Relaxed structures: TaNbP2

One point defect at a time was put into TaNbP2: P vacancy (next to 4 Nb and 2 Ta); Ta vacancy. The perfect cell has 36 atoms. Its lattice was held, and the atoms relaxed.

TaNbP2 (Imm2), relaxed in PBE (Quantum ESPRESSO):
{"group": "Imm2", "cell": {"a": 3.333, "b": 3.346, "c": 11.422}, "sites": [["Nb", "2b", 0, 0.5, 0.2499], ["P", "2a", 0, 0, 0.9174], ["P", "2b", 0, 0.5, 0.667], ["Ta", "2a", 0, 0, 0.5004]]}

A neutral P vacancy (next to 4 Nb and 2 Ta) in TaNbP2 (Imm2), 36-atom cell, spin-polarized, relaxed in PBE (Quantum ESPRESSO):
{"group": "Imm2", "cell": {"a": 9.999, "b": 10.039, "c": 11.422}, "sites": [["Nb", "2b", 0, 0.5, 0.25], ["Nb", "4c", 0.1662, 0, 0.7495], ["Nb", "4d", 0, 0.1654, 0.2498], ["Nb", "8e", 0.1673, 0.3327, 0.7499], ["P", "2a", 0, 0, 0.9172], ["P", "4c", 0.1627, 0.5, 0.4205], ["P", "4c", 0.1704, 0, 0.1672], ["P", "4d", 0, 0.1692, 0.667], ["P", "4d", 0, 0.3348, 0.9156], ["P", "8e", 0.167, 0.3329, 0.1676], ["P", "8e", 0.1671, 0.1674, 0.4166], ["Ta", "2a", 0, 0, 0.5015], ["Ta", "4c", 0.1666, 0.5, 0.0005], ["Ta", "4d", 0, 0.3316, 0.4999], ["Ta", "8e", 0.1666, 0.1663, 0.0001]]}

A neutral Ta vacancy in TaNbP2 (Imm2), 36-atom cell, relaxed in PBE (Quantum ESPRESSO):
{"group": "Imm2", "cell": {"a": 9.999, "b": 10.039, "c": 11.422}, "sites": [["Nb", "2b", 0, 0.5, 0.2511], ["Nb", "4c", 0.1642, 0, 0.7501], ["Nb", "4d", 0, 0.1711, 0.2529], ["Nb", "8e", 0.1655, 0.3315, 0.75], ["P", "2a", 0, 0, 0.9179], ["P", "2b", 0, 0.5, 0.6658], ["P", "4c", 0.1645, 0, 0.1692], ["P", "4c", 0.168, 0.5, 0.417], ["P", "4d", 0, 0.1676, 0.6607], ["P", "4d", 0, 0.332, 0.9159], ["P", "8e", 0.1674, 0.1632, 0.4197], ["P", "8e", 0.1682, 0.3356, 0.167], ["Ta", "4c", 0.1645, 0.5, 0.9989], ["Ta", "4d", 0, 0.333, 0.4995], ["Ta", "8e", 0.1668, 0.167, 0.0006]]}
